Relaxed structures: Na2CdSnBr6

In Na2CdSnBr6, every Na atom was replaced by Li, K, Rb or Ag. Each began in the structure of Na2CdSnBr6, and the atoms and the lattice relaxed within its symmetry.

Na2CdSnBr6 (R3), relaxed in vdW-DF3-opt1 (Quantum ESPRESSO):
{"group": "R3", "cell": {"a": 7.261, "c": 19.605}, "sites": [["Br", "9b", 0.0016, 0.6997, 0.3982], ["Br", "9b", 0.0039, 0.3555, 0.5694], ["Cd", "3a", 0, 0, 0.3059], ["Na", "3a", 0, 0, 0.502], ["Na", "3a", 0, 0, 0.9978], ["Sn", "3a", 0, 0, 0.804]]}

Na2CdSnBr6 (R3), relaxed in AM05 (SIESTA):
{"group": "R3", "cell": {"a": 7.431, "c": 19.614}, "sites": [["Br", "9b", 0.0062, 0.3686, 0.5684], ["Br", "9b", 0.0126, 0.7118, 0.3973], ["Cd", "3a", 0, 0, 0.3043], ["Na", "3a", 0, 0, 0.0024], ["Na", "3a", 0, 0, 0.5059], ["Sn", "3a", 0, 0, 0.8027]]}

Li2CdSnBr6 (R3), relaxed in vdW-DF3-opt1 (Quantum ESPRESSO):
{"group": "R3", "cell": {"a": 6.959, "c": 18.994}, "sites": [["Br", "9b", 0.0013, 0.3531, 0.7613], ["Br", "9b", 0.0088, 0.6246, 0.2652], ["Cd", "3a", 0, 0, 0.6972], ["Li", "3a", 0, 0, 0.0063], ["Li", "3a", 0, 0, 0.5052], ["Sn", "3a", 0, 0, 0.1994]]}

Li2CdSnBr6 (R3), relaxed in AM05 (SIESTA):
{"group": "R3", "cell": {"a": 7.066, "c": 19.248}, "sites": [["Br", "9b", 0.0193, 0.3423, 0.572], ["Br", "9b", 0.0495, 0.7005, 0.0677], ["Cd", "3a", 0, 0, 0.304], ["Li", "3a", 0, 0, 0.4941], ["Li", "3a", 0, 0, 0.9933], ["Sn", "3a", 0, 0, 0.8018]]}

K2CdSnBr6 (R3), relaxed in PBEsol (our DFT code):
{"group": "R3", "cell": {"a": 7.764, "c": 19.279}, "sites": [["Br", "9b", 0.0193, 0.6, 0.0578], ["Br", "9b", 0.0782, 0.3369, 0.8952], ["Cd", "3a", 0, 0, 0.3035], ["K", "3a", 0, 0, 0.0228], ["K", "3a", 0, 0, 0.5239], ["Sn", "3a", 0, 0, 0.8031]]}

K2CdSnBr6 (R3), relaxed in vdW-DF3-opt1 (Quantum ESPRESSO):
{"group": "R3", "cell": {"a": 7.789, "c": 18.926}, "sites": [["Br", "9b", 0.021, 0.6081, 0.0582], ["Br", "9b", 0.0715, 0.3368, 0.8945], ["Cd", "3a", 0, 0, 0.3027], ["K", "3a", 0, 0, 0.024], ["K", "3a", 0, 0, 0.5253], ["Sn", "3a", 0, 0, 0.8021]]}

K2CdSnBr6 (R3), relaxed in AM05 (SIESTA):
{"group": "R3", "cell": {"a": 7.856, "c": 19.398}, "sites": [["Br", "9b", 0.0208, 0.6011, 0.0581], ["Br", "9b", 0.0768, 0.3347, 0.8954], ["Cd", "3a", 0, 0, 0.302], ["K", "3a", 0, 0, 0.0239], ["K", "3a", 0, 0, 0.5242], ["Sn", "3a", 0, 0, 0.8018]]}

Rb2CdSnBr6 (started in R3), relaxed in vdW-DF3-opt1 (Quantum ESPRESSO):
{"group": "R-3", "cell": {"a": 7.983, "c": 18.419}, "sites": [["Br", "18f", 0.0132, 0.5834, 0.7496], ["Cd", "3a", 0, 0, 0], ["Rb", "6c", 0, 0, 0.2448], ["Sn", "3b", 0, 0, 0.5]]}

Rb2CdSnBr6 (R3), relaxed in r2SCAN (our DFT code):
{"group": "R3", "cell": {"a": 8.031, "c": 18.975}, "sites": [["Br", "9b", 0.0127, 0.5748, 0.0503], ["Br", "9b", 0.1046, 0.346, 0.8854], ["Cd", "3a", 0, 0, 0.3012], ["Rb", "3a", 0, 0, 0.0571], ["Rb", "3a", 0, 0, 0.5455], ["Sn", "3a", 0, 0, 0.8012]]}

Rb2CdSnBr6 (R3), relaxed in AM05 (SIESTA):
{"group": "R3", "cell": {"a": 8.038, "c": 18.936}, "sites": [["Br", "9b", 0.0131, 0.578, 0.0507], ["Br", "9b", 0.1019, 0.3466, 0.8849], ["Cd", "3a", 0, 0, 0.3012], ["Rb", "3a", 0, 0, 0.0619], ["Rb", "3a", 0, 0, 0.5412], ["Sn", "3a", 0, 0, 0.8012]]}

Ag2CdSnBr6 (R3), relaxed in vdW-DF3-opt1 (Quantum ESPRESSO):
{"group": "R3", "cell": {"a": 7.107, "c": 19.447}, "sites": [["Ag", "3a", 0, 0, 0.5002], ["Ag", "3a", 0, 0, 0.9919], ["Br", "9b", 0.0037, 0.3291, 0.9035], ["Br", "9b", 0.0349, 0.6839, 0.0659], ["Cd", "3a", 0, 0, 0.3075], ["Sn", "3a", 0, 0, 0.8046]]}

Ag2CdSnBr6 (R3), relaxed in r2SCAN (our DFT code):
{"group": "R3", "cell": {"a": 7.188, "c": 19.759}, "sites": [["Ag", "3a", 0, 0, 0.0062], ["Ag", "3a", 0, 0, 0.4982], ["Br", "9b", 0.0107, 0.6997, 0.6017], ["Br", "9b", 0.0121, 0.3364, 0.7636], ["Cd", "3a", 0, 0, 0.6922], ["Sn", "3a", 0, 0, 0.1953]]}

Ag2CdSnBr6 (R3), relaxed in AM05 (SIESTA):
{"group": "R3", "cell": {"a": 7.205, "c": 19.415}, "sites": [["Ag", "3a", 0, 0, 0.5007], ["Ag", "3a", 0, 0, 0.9935], ["Br", "9b", 0.0045, 0.3242, 0.9034], ["Br", "9b", 0.0397, 0.6837, 0.0659], ["Cd", "3a", 0, 0, 0.3065], ["Sn", "3a", 0, 0, 0.8036]]}

Ag2CdSnBr6 (R3), held on the lattice of Na2CdSnBr6, relaxed in PBEsol (our DFT code):
{"group": "R3", "cell": {"a": 7.31, "c": 19.59}, "sites": [["Ag", "3a", 0, 0, 0.5026], ["Ag", "3a", 0, 0, 0.9987], ["Br", "9b", 0.007, 0.3234, 0.9022], ["Br", "9b", 0.0403, 0.68, 0.0643], ["Cd", "3a", 0, 0, 0.3063], ["Sn", "3a", 0, 0, 0.8053]]}

Ag2CdSnBr6 (R3), held on the lattice of Na2CdSnBr6, relaxed in vdW-DF3-opt1 (Quantum ESPRESSO):
{"group": "R3", "cell": {"a": 7.261, "c": 19.605}, "sites": [["Ag", "3a", 0, 0, 0.0033], ["Ag", "3a", 0, 0, 0.4967], ["Br", "9b", 0.0134, 0.7044, 0.6017], ["Br", "9b", 0.0143, 0.3413, 0.7639], ["Cd", "3a", 0, 0, 0.6943], ["Sn", "3a", 0, 0, 0.1966]]}

Ag2CdSnBr6 (R3), held on the lattice of Na2CdSnBr6, relaxed in r2SCAN (our DFT code):
{"group": "R3", "cell": {"a": 7.326, "c": 19.869}, "sites": [["Ag", "3a", 0, 0, 0.5039], ["Ag", "3a", 0, 0, 0.9974], ["Br", "9b", 0.0052, 0.3503, 0.569], ["Br", "9b", 0.035, 0.6744, 0.0643], ["Cd", "3a", 0, 0, 0.3068], ["Sn", "3a", 0, 0, 0.8044]]}

Ag2CdSnBr6 (R3), held on the lattice of Na2CdSnBr6, relaxed in AM05 (SIESTA):
{"group": "R3", "cell": {"a": 7.431, "c": 19.612}, "sites": [["Ag", "3a", 0, 0, 0.5008], ["Ag", "3a", 0, 0, 0.9974], ["Br", "9b", 0.008, 0.3208, 0.9027], ["Br", "9b", 0.0418, 0.6791, 0.065], ["Cd", "3a", 0, 0, 0.3062], ["Sn", "3a", 0, 0, 0.8046]]}
